Relaxed structures: Hf5SSe9

One point defect at a time was put into Hf5SSe9: Se-on-S antisite; Cu interstitial. The perfect cell has 60 atoms. Its lattice was held, and the atoms relaxed.

Hf5SSe9 (P3m1), relaxed in r2SCAN+D3(BJ)-ATM:
{"group": "P3m1", "cell": {"a": 3.745, "c": 31.089}, "sites": [["Hf", "1a", 0, 0, 0.0017], ["Hf", "1a", 0, 0, 0.2039], ["Hf", "1a", 0, 0, 0.3976], ["Hf", "1a", 0, 0, 0.5989], ["Hf", "1a", 0, 0, 0.8003], ["S", "1b", "1/3", "2/3", 0.2477], ["Se", "1b", "1/3", "2/3", 0.0519], ["Se", "1b", "1/3", "2/3", 0.4478], ["Se", "1b", "1/3", "2/3", 0.6491], ["Se", "1b", "1/3", "2/3", 0.8505], ["Se", "1c", "2/3", "1/3", 0.153], ["Se", "1c", "2/3", "1/3", 0.3474], ["Se", "1c", "2/3", "1/3", 0.5487], ["Se", "1c", "2/3", "1/3", 0.7501], ["Se", "1c", "2/3", "1/3", 0.9514]]}

A neutral Se-on-S antisite in Hf5SSe9 (P3m1), 60-atom cell, relaxed in r2SCAN+D3(BJ):
{"group": "P3m1", "cell": {"a": 7.48, "c": 30.869}, "sites": [["Hf", "1b", "1/3", "2/3", 0.0011], ["Hf", "1b", "1/3", "2/3", 0.2031], ["Hf", "1b", "1/3", "2/3", 0.3987], ["Hf", "1b", "1/3", "2/3", 0.5993], ["Hf", "1b", "1/3", "2/3", 0.8002], ["Hf", "3d", 0.3333, 0.1667, 0.0011], ["Hf", "3d", 0.3333, 0.1667, 0.5994], ["Hf", "3d", 0.3333, 0.1667, 0.8002], ["Hf", "3d", 0.3334, 0.1667, 0.3983], ["Hf", "3d", 0.3361, 0.168, 0.2026], ["S", "3d", 0.5, 0, 0.247], ["Se", "1a", 0, 0, 0.0517], ["Se", "1a", 0, 0, 0.2527], ["Se", "1a", 0, 0, 0.4488], ["Se", "1a", 0, 0, 0.6499], ["Se", "1a", 0, 0, 0.8508], ["Se", "1c", "2/3", "1/3", 0.1511], ["Se", "1c", "2/3", "1/3", 0.3476], ["Se", "1c", "2/3", "1/3", 0.5488], ["Se", "1c", "2/3", "1/3", 0.7496], ["Se", "1c", "2/3", "1/3", 0.9505], ["Se", "3d", 0, 0.5, 0.6499], ["Se", "3d", 0, 0.5, 0.0517], ["Se", "3d", 0.1663, 0.3326, 0.1517], ["Se", "3d", 0.1667, 0.3333, 0.5488], ["Se", "3d", "1/6", 0.3333, 0.7496], ["Se", "3d", 0.1667, 0.3334, 0.9505], ["Se", "3d", 0.1671, 0.3342, 0.3479], ["Se", "3d", 0.5, 0, 0.8508], ["Se", "3d", 0.5003, 0.0006, 0.449]]}

A neutral Se-on-S antisite in Hf5SSe9 (P3m1), 60-atom cell, relaxed in rVV10:
{"group": "P3m1", "cell": {"a": 7.566, "c": 30.824}, "sites": [["Hf", "1b", "1/3", "2/3", 0.0011], ["Hf", "1b", "1/3", "2/3", 0.2035], ["Hf", "1b", "1/3", "2/3", 0.3987], ["Hf", "1b", "1/3", "2/3", 0.5994], ["Hf", "1b", "1/3", "2/3", 0.8002], ["Hf", "3d", 0.3333, 0.1667, 0.0012], ["Hf", "3d", 0.3333, 0.1667, 0.5994], ["Hf", "3d", 0.3333, 0.1667, 0.8002], ["Hf", "3d", 0.3334, 0.1667, 0.3982], ["Hf", "3d", 0.3362, 0.1681, 0.2028], ["S", "3d", 0.5, 0, 0.2477], ["Se", "1a", 0, 0, 0.0528], ["Se", "1a", 0, 0, 0.2538], ["Se", "1a", 0, 0, 0.4498], ["Se", "1a", 0, 0, 0.651], ["Se", "1a", 0, 0, 0.8518], ["Se", "1c", "2/3", "1/3", 0.1501], ["Se", "1c", "2/3", "1/3", 0.3464], ["Se", "1c", "2/3", "1/3", 0.5478], ["Se", "1c", "2/3", "1/3", 0.7486], ["Se", "1c", "2/3", "1/3", 0.9495], ["Se", "3d", 0, 0.5, 0.651], ["Se", "3d", 0.0001, 0.5, 0.0528], ["Se", "3d", 0.1663, 0.3327, 0.1508], ["Se", "3d", 0.1666, 0.3333, 0.5477], ["Se", "3d", "1/6", "1/3", 0.7486], ["Se", "3d", 0.1667, 0.3334, 0.9495], ["Se", "3d", 0.1672, 0.3344, 0.3468], ["Se", "3d", 0.5, 0, 0.8518], ["Se", "3d", 0.5004, 0.0007, 0.45]]}

A neutral Se-on-S antisite in Hf5SSe9 (P3m1), 60-atom cell, relaxed in r2SCAN+D3(BJ)-ATM:
{"group": "P3m1", "cell": {"a": 7.489, "c": 31.089}, "sites": [["Hf", "1b", "1/3", "2/3", 0.0011], ["Hf", "1b", "1/3", "2/3", 0.203], ["Hf", "1b", "1/3", "2/3", 0.3987], ["Hf", "1b", "1/3", "2/3", 0.5993], ["Hf", "1b", "1/3", "2/3", 0.8002], ["Hf", "3d", 0.3333, 0.1667, 0.0011], ["Hf", "3d", 0.3333, "1/6", 0.5993], ["Hf", "3d", 0.3333, 0.1667, 0.8002], ["Hf", "3d", 0.3334, 0.1667, 0.3984], ["Hf", "3d", 0.336, 0.168, 0.2026], ["S", "3d", 0, 0.5, 0.2466], ["Se", "1a", 0, 0, 0.0513], ["Se", "1a", 0, 0, 0.2523], ["Se", "1a", 0, 0, 0.4485], ["Se", "1a", 0, 0, 0.6495], ["Se", "1a", 0, 0, 0.8504], ["Se", "1c", "2/3", "1/3", 0.1515], ["Se", "1c", "2/3", "1/3", 0.3481], ["Se", "1c", "2/3", "1/3", 0.5491], ["Se", "1c", "2/3", "1/3", 0.75], ["Se", "1c", "2/3", "1/3", 0.9509], ["Se", "3d", 0, 0.5, 0.8504], ["Se", "3d", 0, 0.5, 0.6495], ["Se", "3d", 0, 0.5, 0.0513], ["Se", "3d", 0.1663, 0.3326, 0.1521], ["Se", "3d", 0.1667, 0.3333, 0.5491], ["Se", "3d", "1/6", "1/3", 0.75], ["Se", "3d", 0.1667, 0.3334, 0.9509], ["Se", "3d", 0.1671, 0.3341, 0.3483], ["Se", "3d", 0.5003, 0.0005, 0.4487]]}

A neutral Cu interstitial in Hf5SSe9 (P3m1), 60-atom cell, spin-polarized, relaxed in r2SCAN+D3(BJ):
{"group": "P3m1", "cell": {"a": 7.48, "c": 30.869}, "sites": [["Cu", "1a", 0, 0, 0.9292], ["Hf", "1b", "1/3", "2/3", 0.0087], ["Hf", "1b", "1/3", "2/3", 0.2054], ["Hf", "1b", "1/3", "2/3", 0.3989], ["Hf", "1b", "1/3", "2/3", 0.5999], ["Hf", "1b", "1/3", "2/3", 0.8007], ["Hf", "3d", 0.3332, 0.1666, 0.0025], ["Hf", "3d", 0.3333, 0.1666, 0.5999], ["Hf", "3d", 0.3333, 0.1666, 0.2056], ["Hf", "3d", 0.3333, 0.1667, 0.3989], ["Hf", "3d", 0.3379, 0.169, 0.8005], ["S", "1a", 0, 0, 0.2496], ["S", "3d", 0.0002, 0.5001, 0.2496], ["Se", "1a", 0, 0, 0.0529], ["Se", "1a", 0, 0, 0.4494], ["Se", "1a", 0, 0, 0.6505], ["Se", "1a", 0, 0, 0.8515], ["Se", "1c", "2/3", "1/3", 0.1543], ["Se", "1c", "2/3", "1/3", 0.3483], ["Se", "1c", "2/3", "1/3", 0.5493], ["Se", "1c", "2/3", "1/3", 0.7494], ["Se", "1c", "2/3", "1/3", 0.9517], ["Se", "3d", 0, 0.5, 0.6505], ["Se", "3d", 0.166, 0.3319, 0.7505], ["Se", "3d", 0.1665, 0.3331, 0.1542], ["Se", "3d", 0.1667, 0.3333, 0.3483], ["Se", "3d", 0.1667, 0.3334, 0.5493], ["Se", "3d", 0.1749, 0.3497, 0.9519], ["Se", "3d", 0.5, 0, 0.4495], ["Se", "3d", 0.5002, 0.0003, 0.8516], ["Se", "3d", 0.5028, 0.0056, 0.0547]]}

A neutral Cu interstitial in Hf5SSe9 (P3m1), 60-atom cell, spin-polarized, relaxed in rVV10:
{"group": "P3m1", "cell": {"a": 7.566, "c": 30.824}, "sites": [["Cu", "1a", 0, 0, 0.9306], ["Hf", "1b", "1/3", "2/3", 0.0112], ["Hf", "1b", "1/3", "2/3", 0.2061], ["Hf", "1b", "1/3", "2/3", 0.3987], ["Hf", "1b", "1/3", "2/3", 0.5994], ["Hf", "1b", "1/3", "2/3", 0.8], ["Hf", "3d", 0.3322, 0.1661, 0.0027], ["Hf", "3d", 0.3333, 0.1666, 0.5994], ["Hf", "3d", 0.3333, 0.1666, 0.2063], ["Hf", "3d", 0.3333, 0.1667, 0.3987], ["Hf", "3d", 0.3384, 0.1692, 0.7997], ["S", "1a", 0, 0, 0.2508], ["S", "3d", 0.0004, 0.5002, 0.2507], ["Se", "1a", 0, 0, 0.0546], ["Se", "1a", 0, 0, 0.4504], ["Se", "1a", 0, 0, 0.6511], ["Se", "1a", 0, 0, 0.8513], ["Se", "1c", "2/3", "1/3", 0.1539], ["Se", "1c", "2/3", "1/3", 0.3471], ["Se", "1c", "2/3", "1/3", 0.5478], ["Se", "1c", "2/3", "1/3", 0.7475], ["Se", "1c", "2/3", "1/3", 0.951], ["Se", "3d", 0.0001, 0.5001, 0.6511], ["Se", "3d", 0.166, 0.3321, 0.7487], ["Se", "3d", 0.1664, 0.3329, 0.1537], ["Se", "3d", 0.1667, 0.3333, 0.5478], ["Se", "3d", 0.1667, 0.3334, 0.3471], ["Se", "3d", 0.1772, 0.3543, 0.9517], ["Se", "3d", 0.5, 0, 0.4504], ["Se", "3d", 0.5002, 0.0004, 0.8519], ["Se", "3d", 0.504, 0.0079, 0.0566]]}

A neutral Cu interstitial in Hf5SSe9 (P3m1), 60-atom cell, spin-polarized, relaxed in r2SCAN+D3(BJ)-ATM:
{"group": "P3m1", "cell": {"a": 7.489, "c": 31.089}, "sites": [["Cu", "1a", 0, 0, 0.9289], ["Hf", "1b", "1/3", "2/3", 0.0083], ["Hf", "1b", "1/3", "2/3", 0.2053], ["Hf", "1b", "1/3", "2/3", 0.3989], ["Hf", "1b", "1/3", "2/3", 0.6], ["Hf", "1b", "1/3", "2/3", 0.8009], ["Hf", "3d", 0.3332, 0.1666, 0.0023], ["Hf", "3d", 0.3333, 0.1666, 0.6], ["Hf", "3d", 0.3333, 0.1667, 0.2055], ["Hf", "3d", 0.3333, "1/6", 0.3989], ["Hf", "3d", 0.3378, 0.1689, 0.8007], ["S", "1a", 0, 0, 0.2492], ["S", "3d", 0.0002, 0.5001, 0.2491], ["Se", "1a", 0, 0, 0.0523], ["Se", "1a", 0, 0, 0.4491], ["Se", "1a", 0, 0, 0.6502], ["Se", "1a", 0, 0, 0.8515], ["Se", "1c", "2/3", "1/3", 0.1546], ["Se", "1c", "2/3", "1/3", 0.3487], ["Se", "1c", "2/3", "1/3", 0.5498], ["Se", "1c", "2/3", "1/3", 0.75], ["Se", "1c", "2/3", "1/3", 0.9518], ["Se", "3d", 0, 0.5, 0.6503], ["Se", "3d", 0.1659, 0.3318, 0.7511], ["Se", "3d", 0.1665, 0.3331, 0.1544], ["Se", "3d", 0.1667, 0.3333, 0.3487], ["Se", "3d", 0.1667, 0.3334, 0.5498], ["Se", "3d", 0.1746, 0.3491, 0.9521], ["Se", "3d", 0.5, 0, 0.4491], ["Se", "3d", 0.5001, 0.0002, 0.8514], ["Se", "3d", 0.5027, 0.0054, 0.0541]]}
